Relaxed structures: VIr7

In VIr7, every V atom was replaced by Mo, Ta or W. Each began in the structure of VIr7, and the atoms and the lattice relaxed within its symmetry.

VIr7 (Fm-3m), relaxed in LDA (GPAW):
{"group": "Fm-3m", "cell": {"a": 7.57}, "sites": [["Ir", "4b", 0, 0, 0.5], ["Ir", "24d", 0, 0.25, 0.25], ["V", "4a", 0, 0, 0]]}

VIr7 (Fm-3m), relaxed in BEEF-vdW (VASP):
{"group": "Fm-3m", "cell": {"a": 7.727}, "sites": [["Ir", "4b", 0, 0, 0.5], ["Ir", "24d", 0, 0.25, 0.25], ["V", "4a", 0, 0, 0]]}

VIr7 (Fm-3m), relaxed in rSCAN (VASP):
{"group": "Fm-3m", "cell": {"a": 7.671}, "sites": [["Ir", "4b", 0, 0, 0.5], ["Ir", "24d", 0, 0.25, 0.25], ["V", "4a", 0, 0, 0]]}

VIr7 (Fm-3m), relaxed in HSE06 (our DFT code):
{"group": "Fm-3m", "cell": {"a": 7.615}, "sites": [["Ir", "4b", 0, 0, 0.5], ["Ir", "24d", 0, 0.25, 0.25], ["V", "4a", 0, 0, 0]]}

VIr7 (Fm-3m), relaxed in HSEsol (our DFT code):
{"group": "Fm-3m", "cell": {"a": 7.57}, "sites": [["Ir", "4b", 0, 0, 0.5], ["Ir", "24d", 0, 0.25, 0.25], ["V", "4a", 0, 0, 0]]}

MoIr7 (Fm-3m), relaxed in BEEF-vdW (VASP):
{"group": "Fm-3m", "cell": {"a": 7.78}, "sites": [["Ir", "4b", 0, 0, 0.5], ["Ir", "24d", 0, 0.25, 0.25], ["Mo", "4a", 0, 0, 0]]}

MoIr7 (Fm-3m), relaxed in rSCAN (VASP):
{"group": "Fm-3m", "cell": {"a": 7.724}, "sites": [["Ir", "4b", 0, 0, 0.5], ["Ir", "24d", 0, 0.25, 0.25], ["Mo", "4a", 0, 0, 0]]}

MoIr7 (Fm-3m), relaxed in HSE06 (our DFT code):
{"group": "Fm-3m", "cell": {"a": 7.667}, "sites": [["Ir", "4b", 0, 0, 0.5], ["Ir", "24d", 0, 0.25, 0.25], ["Mo", "4a", 0, 0, 0]]}

MoIr7 (Fm-3m), relaxed in HSEsol (our DFT code):
{"group": "Fm-3m", "cell": {"a": 7.623}, "sites": [["Ir", "4b", 0, 0, 0.5], ["Ir", "24d", 0, 0.25, 0.25], ["Mo", "4a", 0, 0, 0]]}

TaIr7 (Fm-3m), relaxed in BEEF-vdW (VASP):
{"group": "Fm-3m", "cell": {"a": 7.819}, "sites": [["Ir", "4b", 0, 0, 0.5], ["Ir", "24d", 0, 0.25, 0.25], ["Ta", "4a", 0, 0, 0]]}

TaIr7 (Fm-3m), relaxed in rSCAN (VASP):
{"group": "Fm-3m", "cell": {"a": 7.762}, "sites": [["Ir", "4b", 0, 0, 0.5], ["Ir", "24d", 0, 0.25, 0.25], ["Ta", "4a", 0, 0, 0]]}

TaIr7 (Fm-3m), relaxed in HSE06 (our DFT code):
{"group": "Fm-3m", "cell": {"a": 7.711}, "sites": [["Ir", "4b", 0, 0, 0.5], ["Ir", "24d", 0, 0.25, 0.25], ["Ta", "4a", 0, 0, 0]]}

TaIr7 (Fm-3m), relaxed in HSEsol (our DFT code):
{"group": "Fm-3m", "cell": {"a": 7.666}, "sites": [["Ir", "4b", 0, 0, 0.5], ["Ir", "24d", 0, 0.25, 0.25], ["Ta", "4a", 0, 0, 0]]}

WIr7 (Fm-3m), relaxed in LDA (GPAW):
{"group": "Fm-3m", "cell": {"a": 7.631}, "sites": [["Ir", "4b", 0, 0, 0.5], ["Ir", "24d", 0, 0.25, 0.25], ["W", "4a", 0, 0, 0]]}

WIr7 (Fm-3m), relaxed in BEEF-vdW (VASP):
{"group": "Fm-3m", "cell": {"a": 7.787}, "sites": [["Ir", "4b", 0, 0, 0.5], ["Ir", "24d", 0, 0.25, 0.25], ["W", "4a", 0, 0, 0]]}

WIr7 (Fm-3m), relaxed in rSCAN (VASP):
{"group": "Fm-3m", "cell": {"a": 7.731}, "sites": [["Ir", "4b", 0, 0, 0.5], ["Ir", "24d", 0, 0.25, 0.25], ["W", "4a", 0, 0, 0]]}

WIr7 (Fm-3m), relaxed in HSE06 (our DFT code):
{"group": "Fm-3m", "cell": {"a": 7.677}, "sites": [["Ir", "4b", 0, 0, 0.5], ["Ir", "24d", 0, 0.25, 0.25], ["W", "4a", 0, 0, 0]]}

WIr7 (Fm-3m), relaxed in HSEsol (our DFT code):
{"group": "Fm-3m", "cell": {"a": 7.633}, "sites": [["Ir", "4b", 0, 0, 0.5], ["Ir", "24d", 0, 0.25, 0.25], ["W", "4a", 0, 0, 0]]}
